Relaxed structures: Sb2STe2

In a sheet of Sb2STe2, one Sb atom in 12 (5-fold site) was replaced by Si or Zn. All runs used one cell of 30 atoms, in which the atoms and the in-plane lattice relaxed.

A sheet of Sb2STe2, relaxed in PBE (VASP):
30
Lattice="5.6493 7.9686 0 -8.8788 4.072 0 0 0 19.7244" pbc="T T F"
Te -1.069 1.864 6.233
Te -2.146 5.878 6.233
Te -3.222 9.892 6.233
Te 1.925 4.818 6.441
Te -5.878 4.877 6.441
Te 0.848 8.832 6.441
Sb -8.273 4.234 7.864
Sb -0.471 4.176 7.864
Sb -1.547 8.19 7.864
Sb -4.159 3.187 8.248
Sb 2.567 7.142 8.248
Sb -5.235 7.2 8.248
S 1.664 2.597 9.658
S 0.587 6.611 9.658
S -0.489 10.625 9.658
S -2.74 1.416 10.067
S -3.817 5.43 10.067
S -4.893 9.443 10.067
Sb 2.006 4.84 11.477
Sb -5.796 4.899 11.477
Sb 0.929 8.854 11.477
Sb -1.682 3.851 11.861
Sb 5.044 7.806 11.861
Sb -2.759 7.865 11.861
Te -4.078 3.209 13.284
Te -5.154 7.222 13.284
Te 2.648 7.164 13.284
Te -0.007 2.149 13.491
Te -1.084 6.163 13.491
Te -2.16 10.176 13.491

Si substituting for Sb (5-fold site) in a sheet of Sb2STe2, 1 in 12, relaxed in PBE (VASP):
30
Lattice="5.6809 7.94 0 -8.8918 4.0313 0 0 0 19.7244" pbc="T T F"
Te -2.129 5.845 6.323
Te -5.855 4.846 6.356
Te 1.932 4.795 6.42
Te 0.861 8.787 6.42
Te -0.956 1.709 6.493
Te -3.183 10.014 6.493
Si -8.032 4.262 7.655
Sb -0.389 4.164 7.943
Sb -1.464 8.172 7.943
Sb -4.183 3.188 8.215
Sb -5.237 7.118 8.215
Sb 2.626 7.121 8.233
S 1.665 2.511 9.602
S 0.603 6.578 9.624
S -0.512 10.631 9.602
S -2.778 1.402 10.055
S -3.833 5.388 10.059
S -4.915 9.367 10.055
Sb 1.994 4.792 11.45
Sb -5.835 4.851 11.443
Sb 0.914 8.82 11.45
Sb 5.029 7.765 11.836
Sb -1.709 3.816 11.86
Sb -2.781 7.812 11.86
Te -4.111 3.172 13.273
Te 2.621 7.119 13.25
Te -5.183 7.168 13.273
Te -0.034 2.12 13.483
Te -1.111 6.118 13.497
Te -2.179 10.119 13.483

Zn substituting for Sb (5-fold site) in a sheet of Sb2STe2, 1 in 12, relaxed in PBE (VASP):
30
Lattice="5.7466 7.9508 0 -8.9541 4.0079 0 0 0 19.7244" pbc="T T F"
Te -1.282 1.914 6.287
Te -3.36 9.66 6.287
Te -5.864 4.837 6.424
Te -2.048 5.86 6.35
Te 1.921 4.765 6.492
Te 0.84 8.795 6.492
Zn -8.369 4.165 6.72
Sb -0.452 4.087 7.937
Sb -1.554 8.194 7.937
Sb -4.256 3.151 8.268
Sb -5.316 7.101 8.268
Sb 2.63 7.115 8.333
S 0.642 6.582 9.737
S 1.727 2.577 9.759
S -0.423 10.591 9.759
S -2.757 1.373 10.087
S -3.802 5.39 10.104
S -4.908 9.39 10.087
Sb 2.078 4.811 11.5
Sb -5.791 4.856 11.493
Sb 0.999 8.834 11.5
Sb -1.673 3.822 11.87
Sb -2.743 7.812 11.87
Sb 5.124 7.784 11.88
Te -4.039 3.18 13.326
Te 2.759 7.15 13.334
Te -5.113 7.184 13.326
Te 0.05 2.148 13.478
Te -1.043 6.13 13.48
Te -2.089 10.124 13.478
